Relaxed structures: VO

Hydrostatic pressure was applied to VO. The atoms and the lattice relaxed at each pressure.

VO (I4/mmm), at 2 GPa, spin-polarized, relaxed in PBE (Quantum ESPRESSO):
{"group": "I4/mmm", "cell": {"a": 3.012, "c": 4.245}, "sites": [["O", "2b", 0, 0, 0.5], ["V", "2a", 0, 0, 0]]}

VO (I4/mmm), at 4 GPa, spin-polarized, relaxed in PBE (Quantum ESPRESSO):
{"group": "I4/mmm", "cell": {"a": 3.001, "c": 4.232}, "sites": [["O", "2b", 0, 0, 0.5], ["V", "2a", 0, 0, 0]]}

VO (I4/mmm), at 8 GPa, spin-polarized, relaxed in PBE (Quantum ESPRESSO):
{"group": "I4/mmm", "cell": {"a": 2.981, "c": 4.206}, "sites": [["O", "2b", 0, 0, 0.5], ["V", "2a", 0, 0, 0]]}
